Orthorhombic WTeReO9 from first principles

WTeReO9 was modelled from W2MoO9 (Cmmm; itself made from WO3 by substitution) by replacing Mo by Re, then replacing 50% of the W by Te in an ordered pattern.

Method
The geometry is from PBE (VASP, 520 eV cutoff) under symmetry constraints. Values from the machine-learned potential PET-MAD-S 1.6 follow a separate relaxation.

Computing times, on virtual CPUs of a shared server
Method | k-points | One run
PBE (VASP) | 6×6×8 | 3.4 min on 6 CPUs
r2SCAN (VASP) | 6×6×8 | 5.2 min on 12 CPUs
PET-MAD-S 1.6 | n/a | under 1 s on 1 CPU
One run is the wall time to compute the 12-atom cell from scratch, at fixed geometry with those k-points, plus any analysis of its bands, orbitals and charges, which differs between methods.

A machine-learned potential finds that this structure, once disturbed, distorts and gains at least 22 meV per atom. The density of states is a broadened average over interpolated bands, and can be 20% or more from the value at the Fermi level itself.

Structure
The crystal is orthorhombic (Amm2). Its primitive cell in POSCAR format:
WTeReO9
1.0
-2.7677 0 8.7632
-2.7677 0 -8.7632
0 -3.8143 0
O Re Te W
9 1 1 1
Direct
0.1731 0.305 0
0.695 0.8269 0
0.0115 0.9885 0.5
0.5017 0.0176 0
0.9824 0.4983 0
0.3391 0.6609 0.5
0.8373 0.6646 0
0.3354 0.1627 0
0.6611 0.3389 0.5
0.9992 0.0008 0
0.3095 0.6905 0
0.6546 0.3454 0

Stability
At 0 K, PET-MAD-S 1.6 finds it unstable, with imaginary vibration at the zone centre (down to 192i cm⁻¹).

Properties
Method | Formation energy (eV/atom) | Volume per atom (Å³) | Density of states within 0.4 eV of E_F (states/eV per atom)
PBE | −1.452 | 15.42 | 0.07
PET-MAD-S 1.6 | n/a | 15.16 | n/a

It has no band gap in PBE.